Hexagonal GdFe6Si6 from first principles

The starting structure is that of ScMn6Ge6 (P6/mmm), with Sc replaced by Gd, Ge replaced by Si, and Mn replaced by Fe.

Method
VASP relaxed the atoms and the lattice in PBE+U, with PBE PAW potentials (Si, Fe_pv, Gd), a 520 eV cutoff, Gaussian smearing of 0.1 eV, U = 6 eV on Gd f and 6×6×4 k-points along the computed cell's own vectors. The spins are collinear and spin–orbit coupling is left out, so no moment has an orbital part. An atom's moment is the part within a sphere round it, so the atoms' moments needn't add up to the cell's. In a test, such moments on V to Ni lay typically 0.2 to 0.4 μB from measured ordered moments. In a test, a search of spin orders like the one below ended with antiparallel spins for three in four known antiferromagnets, and with parallel ones for seven in eight ferromagnets.

Computing times, on virtual CPUs of a shared Intel Xeon server
Method | k-points | Work | Runs | Total CPU time
PBE+U (VASP) | 6×6×4 | 1 cell of 13 atoms, relaxed | 4 | 2 h
A total includes any relaxation, mostly from another method's geometry, and further runs for band edges, spin states, other properties or references, whose cells and meshes can differ.

The PBE+U formation energy is against the pure elements, each relaxed by the same method, and has no fitted corrections. In a test on known compounds, such values lay typically 0.05 eV per atom from measured enthalpies, and over 0.18 in one case of ten. It doesn't show whether the crystal is stable against other compounds.

Results
Net spin moment of the 13-atom cell: PBE+U gives 0.00 μB
Formation energy: PBE+U gives −0.448 eV/atom
Volume: PBE+U gives 12.75 Å³ per atom

In PBE+U the state given has antiparallel spins that cancel, and no gap or one of under 0.1 eV. Its spins started with sizes of 3 μB on Fe and 7 μB on Gd. The crystal was first relaxed from a start with the spin of Gd opposed to those of the 3d metals, and two other patterns of signs were then tried at that geometry. The first state is the one given. The nearest other had parallel spins, with a net moment of 14.31 μB for this cell, and lay 14 meV per atom of Fe or Gd above it. An order that wasn't tried may lie lower. The relaxation kept the symmetry of the atoms and their starting spins. Any distortions of under 0.02 Å were then averaged out.

Structure
The crystal is hexagonal, P6/mmm (No. 191), with a = 4.939 Å, c = 7.850 Å. These and the sites are of the conventional cell, and the computed one has 13 atoms.

Element | Site | Position | Spin moment in PBE+U (μB)
Si | 2e | 0, 0, 0.1486 | −0.04
Si | 2d | 1/3, 2/3, 1/2 | −0.04
Si | 2c | 1/3, 2/3, 0 | −0.05
Fe | 6i | 0, 1/2, 0.2471 | 1.31
Gd | 1b | 0, 0, 1/2 | −6.96